Relaxed structures: NiPd4In

Hydrostatic pressure was applied to NiPd4In. The atoms and the lattice relaxed at each pressure.

NiPd4In (Cmmm), spin-polarized, relaxed in HSE06:
{"group": "Cmmm", "cell": {"a": 4.095, "b": 10.901, "c": 4.098}, "sites": [["In", "2c", 0, 0.5, 0.5], ["Ni", "2a", 0, 0, 0], ["Pd", "4i", 0, 0.3384, 0], ["Pd", "4j", 0, 0.1621, 0.5]]}

NiPd4In (Cmmm), spin-polarized, relaxed in HISS (doubtful: it relaxed to a cell whose proportions differ from the given one's by over 8%):
{"group": "Cmmm", "cell": {"a": 4.14, "b": 10.649, "c": 4.147}, "sites": [["In", "2c", 0, 0.5, 0.5], ["Ni", "2a", 0, 0, 0], ["Pd", "4i", 0, 0.3394, 0], ["Pd", "4j", 0, 0.1611, 0.5]]}

NiPd4In (Cmmm), at 1.5 GPa, spin-polarized, relaxed in r2SCAN:
{"group": "Cmmm", "cell": {"a": 3.996, "b": 11.163, "c": 3.992}, "sites": [["In", "2c", 0, 0.5, 0.5], ["Ni", "2a", 0, 0, 0], ["Pd", "4i", 0, 0.3373, 0], ["Pd", "4j", 0, 0.1625, 0.5]]}

NiPd4In (Cmmm), at 1.5 GPa, spin-polarized, relaxed in PBEsol:
{"group": "Cmmm", "cell": {"a": 3.927, "b": 11.257, "c": 3.93}, "sites": [["In", "2c", 0, 0.5, 0.5], ["Ni", "2a", 0, 0, 0], ["Pd", "4i", 0, 0.3359, 0], ["Pd", "4j", 0, 0.1636, 0.5]]}

NiPd4In (Cmmm), at 1.5 GPa, spin-polarized, relaxed in HSE06:
{"group": "Cmmm", "cell": {"a": 4.079, "b": 10.885, "c": 4.081}, "sites": [["In", "2c", 0, 0.5, 0.5], ["Ni", "2a", 0, 0, 0], ["Pd", "4i", 0, 0.3382, 0], ["Pd", "4j", 0, 0.1622, 0.5]]}

NiPd4In (Cmmm), at 1.5 GPa, spin-polarized, relaxed in HISS (doubtful: it relaxed to a cell whose proportions differ from the given one's by over 8%):
{"group": "Cmmm", "cell": {"a": 4.123, "b": 10.633, "c": 4.13}, "sites": [["In", "2c", 0, 0.5, 0.5], ["Ni", "2a", 0, 0, 0], ["Pd", "4i", 0, 0.3392, 0], ["Pd", "4j", 0, 0.1612, 0.5]]}

NiPd4In (Cmmm), at 3 GPa, spin-polarized, relaxed in r2SCAN:
{"group": "Cmmm", "cell": {"a": 3.983, "b": 11.143, "c": 3.979}, "sites": [["In", "2c", 0, 0.5, 0.5], ["Ni", "2a", 0, 0, 0], ["Pd", "4i", 0, 0.3372, 0], ["Pd", "4j", 0, 0.1625, 0.5]]}

NiPd4In (Cmmm), at 3 GPa, spin-polarized, relaxed in PBEsol:
{"group": "Cmmm", "cell": {"a": 3.915, "b": 11.237, "c": 3.919}, "sites": [["In", "2c", 0, 0.5, 0.5], ["Ni", "2a", 0, 0, 0], ["Pd", "4i", 0, 0.3359, 0], ["Pd", "4j", 0, 0.1637, 0.5]]}

NiPd4In (Cmmm), at 3 GPa, spin-polarized, relaxed in HSE06:
{"group": "Cmmm", "cell": {"a": 4.06, "b": 10.881, "c": 4.062}, "sites": [["In", "2c", 0, 0.5, 0.5], ["Ni", "2a", 0, 0, 0], ["Pd", "4i", 0, 0.3381, 0], ["Pd", "4j", 0, 0.1623, 0.5]]}

NiPd4In (Cmmm), at 3 GPa, spin-polarized, relaxed in HISS (doubtful: it relaxed to a cell whose proportions differ from the given one's by over 8%):
{"group": "Cmmm", "cell": {"a": 4.107, "b": 10.622, "c": 4.112}, "sites": [["In", "2c", 0, 0.5, 0.5], ["Ni", "2a", 0, 0, 0], ["Pd", "4i", 0, 0.3391, 0], ["Pd", "4j", 0, 0.1613, 0.5]]}

NiPd4In (Cmmm), at 6 GPa, spin-polarized, relaxed in r2SCAN:
{"group": "Cmmm", "cell": {"a": 3.959, "b": 11.105, "c": 3.953}, "sites": [["In", "2c", 0, 0.5, 0.5], ["Ni", "2a", 0, 0, 0], ["Pd", "4i", 0, 0.337, 0], ["Pd", "4j", 0, 0.1626, 0.5]]}

NiPd4In (Cmmm), at 6 GPa, spin-polarized, relaxed in PBEsol:
{"group": "Cmmm", "cell": {"a": 3.891, "b": 11.199, "c": 3.899}, "sites": [["In", "2c", 0, 0.5, 0.5], ["Ni", "2a", 0, 0, 0], ["Pd", "4i", 0, 0.3359, 0], ["Pd", "4j", 0, 0.1637, 0.5]]}

NiPd4In (Cmmm), at 6 GPa, spin-polarized, relaxed in HSE06:
{"group": "Cmmm", "cell": {"a": 4.032, "b": 10.85, "c": 4.031}, "sites": [["In", "2c", 0, 0.5, 0.5], ["Ni", "2a", 0, 0, 0], ["Pd", "4i", 0, 0.3379, 0], ["Pd", "4j", 0, 0.1624, 0.5]]}

NiPd4In (Cmmm), at 6 GPa, spin-polarized, relaxed in HISS (doubtful: it relaxed to a cell whose proportions differ from the given one's by over 8%):
{"group": "Cmmm", "cell": {"a": 4.076, "b": 10.599, "c": 4.081}, "sites": [["In", "2c", 0, 0.5, 0.5], ["Ni", "2a", 0, 0, 0], ["Pd", "4i", 0, 0.3388, 0], ["Pd", "4j", 0, 0.1615, 0.5]]}
